Relaxed structures: LaGaSe2

The amount of Te in LaGaSe2 was varied, by putting it in place of one Se atom (next to 1 Ga) in cells of 48, 24 and 16 atoms. In each cell the atoms and the lattice relaxed.

LaGaSe2 (Pm), relaxed in HSE06 (our DFT code):
{"group": "Pm", "cell": {"a": 4.212, "b": 4.261, "c": 5.869, "beta": 109.93}, "sites": [["Ga", "1b", 0.6799, 0.5, 0.5831], ["La", "1a", 0.0022, 0, 0.998], ["Se", "1a", 0.2893, 0, 0.5764], ["Se", "1b", 0.5637, 0.5, 0.139]]}

LaGaSe2 (Pm), relaxed in r2SCAN (our DFT code):
{"group": "Pm", "cell": {"a": 4.24, "b": 4.263, "c": 5.887, "beta": 110.03}, "sites": [["Ga", "1b", 0.6754, 0.5, 0.5825], ["La", "1a", 0.0033, 0, 0.9976], ["Se", "1a", 0.2913, 0, 0.5758], ["Se", "1b", 0.5652, 0.5, 0.1406]]}

LaGaSe2 (Pm), relaxed in AM05 (VASP):
{"group": "Pm", "cell": {"a": 4.143, "b": 4.24, "c": 5.814, "beta": 110.09}, "sites": [["Ga", "1b", 0.6887, 0.5, 0.5845], ["La", "1a", 0.0005, 0, 0.9998], ["Se", "1a", 0.2846, 0, 0.5772], ["Se", "1b", 0.5614, 0.5, 0.135]]}

Te substituting for Se (next to 1 Ga) in LaGaSe2 (Pm), 4.17% Te, relaxed in HSE06 (our DFT code):
48
Lattice="-0.191 0 -11.0649 6.2415 8.5531 -5.5256 6.2415 -8.5531 -5.5256" pbc="T T T"
Se 10.207 -0.011 -19.774
Se 8.181 -2.13 -17.358
Se 8.169 2.138 -17.358
La 10.258 -0.001 -16.599
La 6.076 -4.225 -16.547
La 6.076 8.501 -16.547
Ga 6.568 -6.415 -14.291
Ga 6.582 -2.105 -14.276
Ga 10.757 -2.13 -14.274
Ga 6.565 2.138 -14.272
Ga 6.582 6.382 -14.276
Se 3.966 -4.265 -14.248
Se 8.207 -4.262 -14.239
Se 3.975 0.002 -14.246
Se 8.195 0.002 -14.246
Se 3.975 4.274 -14.246
Se 8.195 4.274 -14.246
Se 6.169 -6.415 -11.841
Se 1.94 -2.147 -11.832
Se 6.142 -2.15 -11.832
Se 10.382 -2.14 -11.815
Se 1.933 2.138 -11.824
Se 6.149 2.138 -11.817
Te 10.354 2.138 -11.848
Se 6.142 6.426 -11.832
La 4.017 -4.275 -11.074
La 8.249 -4.28 -11.048
La 8.191 -0.051 -11.009
La 4.016 0.004 -11.044
La 4.016 4.273 -11.044
La 8.191 4.328 -11.009
Ga 4.666 -6.415 -8.891
Ga 8.753 2.138 -8.753
Se 6.196 -4.275 -8.734
Ga 8.793 -2.159 -8.742
Ga 4.516 -2.147 -8.749
Se 1.966 -0.015 -8.713
Se 6.153 -0.006 -8.703
Ga 4.532 2.138 -8.747
Se 6.153 4.282 -8.703
Se 4.141 -2.137 -6.29
Se 4.139 2.138 -6.292
La 2.007 0.004 -5.522
La 6.225 0.008 -5.513
La 6.225 4.269 -5.513
Ga 2.552 -2.118 -3.216
Se -0.045 -0.001 -3.209
Ga 2.519 2.138 -3.214

Te substituting for Se (next to 1 Ga) in LaGaSe2 (Pm), 4.17% Te, relaxed in PBEsol (our DFT code):
48
Lattice="-0.1513 0 -10.9329 6.1458 8.5032 -5.4805 6.1458 -8.5032 -5.4805" pbc="T T T"
Se 10.111 -0.01 -19.578
Se 8.09 -2.115 -17.155
Se 8.077 2.126 -17.159
La 6.031 -4.199 -16.385
La 10.136 -0.001 -16.447
La 6.031 8.45 -16.385
Ga 6.453 -6.377 -14.155
Se 3.965 -4.241 -14.097
Se 8.13 -4.238 -14.096
Ga 6.474 -2.091 -14.136
Ga 10.566 -2.118 -14.149
Se 3.976 0.006 -14.09
Se 8.123 0.003 -14.102
Ga 6.461 2.126 -14.132
Se 3.976 4.246 -14.09
Se 8.123 4.249 -14.102
Ga 6.474 6.343 -14.136
Se 6.092 -6.377 -11.698
Se 1.944 -2.136 -11.675
Se 6.065 -2.141 -11.689
Se 10.23 -2.128 -11.686
Se 1.933 2.126 -11.666
Se 6.078 2.126 -11.674
Te 10.205 2.126 -11.723
Se 6.065 6.392 -11.689
La 3.99 -4.251 -10.967
La 8.145 -4.256 -10.956
La 8.086 -0.054 -10.92
La 3.99 0.004 -10.939
La 3.99 4.248 -10.939
La 8.086 4.306 -10.92
Ga 4.583 -6.377 -8.81
Ga 4.42 -2.134 -8.668
Ga 8.628 -2.149 -8.675
Ga 4.443 2.126 -8.667
Ga 8.583 2.126 -8.691
Se 6.136 -4.246 -8.647
Se 1.984 -0.014 -8.615
Se 6.095 -0.007 -8.619
Se 6.095 4.258 -8.619
Se 4.084 -2.124 -6.206
Se 4.084 2.126 -6.208
La 1.999 0.004 -5.475
La 6.141 0.008 -5.481
La 6.141 4.244 -5.481
Ga 2.483 -2.103 -3.194
Se -0.01 -0.006 -3.167
Ga 2.446 2.126 -3.192

Te substituting for Se (next to 1 Ga) in LaGaSe2 (Pm), 4.17% Te, relaxed in r2SCAN (our DFT code):
48
Lattice="-0.1886 0 -11.0887 6.2866 8.5573 -5.5395 6.2866 -8.5573 -5.5395" pbc="T T T"
Se 10.274 -0.011 -19.814
Se 8.24 -2.132 -17.406
Se 8.228 2.139 -17.405
La 6.119 -4.227 -16.582
La 10.329 -0.001 -16.636
La 6.119 8.506 -16.582
Ga 6.642 -6.418 -14.32
Se 3.987 -4.267 -14.274
Se 8.26 -4.265 -14.269
Ga 6.649 -2.108 -14.306
Ga 10.857 -2.13 -14.305
Se 3.998 0.003 -14.275
Se 8.243 0 -14.276
Ga 6.63 2.139 -14.302
Se 3.998 4.276 -14.275
Se 8.243 4.278 -14.276
Ga 6.649 6.387 -14.306
Se 6.213 -6.418 -11.877
Se 6.185 -2.151 -11.868
Se 1.954 -2.147 -11.866
Se 10.456 -2.14 -11.852
Se 1.949 2.139 -11.859
Se 6.191 2.139 -11.853
Te 10.424 2.139 -11.885
Se 6.185 6.43 -11.868
La 4.042 -4.277 -11.097
La 8.305 -4.282 -11.073
La 4.042 0.003 -11.068
La 4.042 4.275 -11.068
La 8.244 -0.051 -11.033
La 8.244 4.33 -11.033
Ga 4.723 -6.418 -8.91
Se 6.236 -4.275 -8.752
Ga 8.873 -2.159 -8.761
Ga 4.571 -2.149 -8.766
Ga 4.584 2.139 -8.764
Ga 8.839 2.139 -8.771
Se 1.973 -0.014 -8.729
Se 6.189 -0.006 -8.721
Se 6.189 4.285 -8.721
Se 4.169 -2.138 -6.313
Se 4.167 2.139 -6.315
La 2.018 0.004 -5.533
La 6.264 0.007 -5.525
La 6.264 4.271 -5.525
Ga 2.586 -2.119 -3.221
Se -0.051 -0.004 -3.213
Ga 2.559 2.139 -3.22

Te substituting for Se (next to 1 Ga) in LaGaSe2 (Pm), 8.33% Te, relaxed in HSE06 (our DFT code):
24
Lattice="0 8.5833 0 -6.2651 4.2917 5.5434 6.4496 -4.2917 5.5493" pbc="T T T"
La 0.023 4.34 0.046
La 0.023 8.535 0.046
Ga 0.535 2.146 2.293
Se 2.159 0.007 2.356
Se -2.094 4.307 2.354
Se 2.159 4.284 2.356
Ga 0.543 6.437 2.351
Se -2.094 8.568 2.354
Se 0.073 2.146 4.747
Te 4.313 -2.146 4.757
Se 4.345 2.146 4.79
Se -4.147 6.437 4.784
Se 0.11 6.437 4.79
Se -4.113 10.729 4.769
La -2.048 4.312 5.537
La -2.048 8.563 5.537
La 2.147 0.051 5.59
La 2.147 4.24 5.59
Ga -1.422 2.146 7.721
Ga 2.724 6.437 7.85
Ga 2.744 2.146 7.888
Se 0.111 4.297 7.888
Ga -1.558 6.437 7.871
Se 0.111 8.578 7.888

Te substituting for Se (next to 1 Ga) in LaGaSe2 (Pm), 8.33% Te, relaxed in PBEsol (our DFT code):
24
Lattice="0 8.5328 0 -6.1702 4.2664 5.4968 6.3148 -4.2664 5.4604" pbc="T T T"
La 0.034 4.318 0.031
La 0.034 8.481 0.031
Ga 0.489 2.133 2.25
Se 2.141 0.01 2.323
Se -2.038 4.282 2.328
Se 2.141 4.256 2.323
Ga 0.492 6.4 2.315
Se -2.038 8.517 2.328
Te 4.221 -2.133 4.702
Se 0.045 2.133 4.708
Se 4.246 2.133 4.741
Se -4.05 10.666 4.743
Se -4.094 6.4 4.764
Se 0.093 6.4 4.758
La 2.097 0.055 5.502
La 2.097 4.212 5.502
La -2.021 4.29 5.465
La -2.021 8.509 5.465
Ga -1.448 2.133 7.62
Ga 2.62 6.4 7.73
Ga 2.634 2.133 7.777
Se 0.105 4.276 7.797
Ga -1.597 6.4 7.773
Se 0.105 8.523 7.797

Te substituting for Se (next to 1 Ga) in LaGaSe2 (Pm), 8.33% Te, relaxed in r2SCAN (our DFT code):
24
Lattice="0 8.5874 0 -6.311 4.2937 5.558 6.4942 -4.2937 5.561" pbc="T T T"
La 0.018 4.342 0.049
La 0.018 8.539 0.049
Ga 0.553 2.147 2.303
Se 2.161 0.009 2.364
Se -2.12 4.31 2.365
Se 2.161 4.284 2.364
Ga 0.562 6.441 2.359
Se -2.12 8.571 2.365
Te 4.339 -2.147 4.76
Se 0.07 2.147 4.75
Se 4.373 2.147 4.792
Se -4.179 6.441 4.787
Se 0.105 6.441 4.791
Se -4.147 10.734 4.772
La 2.155 0.05 5.606
La 2.155 4.243 5.606
La -2.07 4.313 5.553
La -2.07 8.568 5.553
Ga -1.415 2.147 7.742
Ga 2.776 2.147 7.908
Se 0.103 4.301 7.909
Ga -1.55 6.441 7.893
Ga 2.763 6.441 7.872
Se 0.103 8.58 7.909

Te substituting for Se (next to 1 Ga) in LaGaSe2 (Pm), 12.5% Te, relaxed in HSE06 (our DFT code):
16
Lattice="2.2148 -4.3086 5.5578 -2.2148 -4.3086 -5.5578 6.2895 0 -5.5595" pbc="T T T"
Se 1.972 -4.307 -8.758
Te 4.135 -6.463 -6.347
Se 4.175 -2.154 -6.319
La 1.975 -4.252 -5.515
Ga 2.543 -6.463 -3.254
Ga 6.941 -2.154 -3.347
Ga 6.732 -6.463 -3.232
Se -0.063 -4.301 -3.205
Se 4.187 -4.31 -3.2
Ga 2.612 -2.154 -3.219
Se 2.107 -6.463 -0.783
Se 2.161 -2.154 -0.771
La 4.19 -4.365 0.043
La 0.013 -4.268 0.022
La 0.013 -0.041 0.022
Se 2.152 -4.316 2.353

Te substituting for Se (next to 1 Ga) in LaGaSe2 (Pm), 12.5% Te, relaxed in PBEsol (our DFT code):
16
Lattice="2.1561 -4.2816 5.4803 -2.1561 -4.2816 -5.4803 6.1971 0 -5.5117" pbc="T T T"
Se 1.994 -4.276 -8.655
Te 4.079 -6.422 -6.263
Se 4.118 -2.141 -6.232
La 1.965 -4.221 -5.467
Ga 6.812 -2.141 -3.338
Ga 2.48 -6.422 -3.238
Ga 6.584 -6.422 -3.227
Se -0.026 -4.267 -3.159
Se 4.15 -4.287 -3.175
Ga 2.548 -2.141 -3.192
Se 2.061 -6.422 -0.764
Se 2.128 -2.141 -0.742
La 4.122 -4.342 0.014
La 0.021 -4.241 0.009
La 0.021 -0.04 0.009
Se 2.131 -4.296 2.322

Te substituting for Se (next to 1 Ga) in LaGaSe2 (Pm), 12.5% Te, relaxed in r2SCAN (our DFT code):
16
Lattice="2.2298 -4.31 5.5702 -2.2298 -4.31 -5.5702 6.3376 0 -5.5741" pbc="T T T"
Se 1.976 -4.308 -8.774
Te 4.164 -6.465 -6.371
Se 4.207 -2.155 -6.343
La 1.985 -4.255 -5.527
La 6.346 -4.27 -5.549
La 6.346 -0.04 -5.549
Ga 7.008 -2.155 -3.355
Ga 2.584 -6.465 -3.259
Ga 6.811 -6.465 -3.236
Se -0.07 -4.3 -3.209
Se 4.205 -4.312 -3.204
Ga 2.642 -2.155 -3.226
Se 2.121 -6.465 -0.795
Se 2.172 -2.155 -0.783
La 4.215 -4.366 0.044
Se 2.159 -4.32 2.361

Te substituting for Se (next to 1 Ga) in LaGaSe2 (Pm), 12.5% Te, relaxed in AM05 (VASP):
16
Lattice="2.1651 -4.2876 5.4901 -2.1651 -4.2876 -5.4901 6.2051 0 -5.5145" pbc="T T T"
Se 1.986 -4.283 -8.67
Te 4.085 -6.431 -6.267
Se 4.123 -2.144 -6.238
La 1.965 -4.228 -5.469
Ga 6.824 -2.144 -3.336
Ga 2.487 -6.431 -3.24
Ga 6.597 -6.431 -3.226
Se -0.035 -4.275 -3.168
Se 4.151 -4.293 -3.179
Ga 2.554 -2.144 -3.194
Se 2.068 -6.431 -0.764
Se 2.134 -2.144 -0.741
La 4.13 -4.348 0.021
La 0.021 -4.247 0.011
La 0.021 -0.041 0.011
Se 2.13 -4.301 2.322
